Relaxed structures: NiO2

A uniaxial stress strained NiO2 along [1-100]. Positive strain is tensile. The atoms and the rest of the lattice relaxed, so that the only stress is the imposed one.

NiO2 (P-3m1), relaxed in vdW-DF2 (VASP) (doubtful: it relaxed to a cell whose proportions differ from the given one's by over 8%):
{"group": "P-3m1", "cell": {"a": 2.891, "c": 4.412}, "sites": [["Ni", "1a", 0, 0, 0], ["O", "2d", "1/3", "2/3", 0.2172]]}

NiO2 (P-3m1), -1.6% uniaxial strain along [1-100], relaxed in vdW-DF2 (VASP) (doubtful: it relaxed to a cell whose proportions differ from the given one's by over 8%):
{"group": "C2/m", "cell": {"a": 4.927, "b": 2.902, "c": 4.438, "beta": 91.33}, "sites": [["Ni", "2a", 0, 0, 0], ["O", "4i", 0.1699, 0.5, 0.2176]]}

NiO2 (P-3m1), -0.8% uniaxial strain along [1-100], relaxed in vdW-DF2 (VASP) (doubtful: it relaxed to a cell whose proportions differ from the given one's by over 8%):
{"group": "C2/m", "cell": {"a": 4.967, "b": 2.896, "c": 4.424, "beta": 90.54}, "sites": [["Ni", "2a", 0, 0, 0], ["O", "4i", 0.1679, 0.5, 0.2174]]}

NiO2 (P-3m1), +0.8% uniaxial strain along [1-100], relaxed in vdW-DF2 (VASP) (doubtful: it relaxed to a cell whose proportions differ from the given one's by over 8%):
{"group": "C2/m", "cell": {"a": 5.046, "b": 2.886, "c": 4.4, "beta": 90.35}, "sites": [["Ni", "2a", 0, 0, 0], ["O", "4i", 0.166, 0.5, 0.783]]}

NiO2 (P-3m1), +1.6% uniaxial strain along [1-100], relaxed in vdW-DF2 (VASP) (doubtful: it relaxed to a cell whose proportions differ from the given one's by over 8%):
{"group": "C2/m", "cell": {"a": 5.086, "b": 2.88, "c": 4.392, "beta": 90.62}, "sites": [["Ni", "2a", 0, 0, 0], ["O", "4i", 0.1657, 0.5, 0.7834]]}

NiO2 (P-3m1), +1.6% uniaxial strain along [1-100], other dimensions held, relaxed in vdW-DF2 (VASP) (doubtful: it relaxed to a cell whose proportions differ from the given one's by over 8%):
{"group": "C2/m", "cell": {"a": 5.087, "b": 2.891, "c": 4.412, "beta": 90.0}, "sites": [["Ni", "2a", 0, 0, 0], ["O", "4i", 0.1674, 0.5, 0.7848]]}
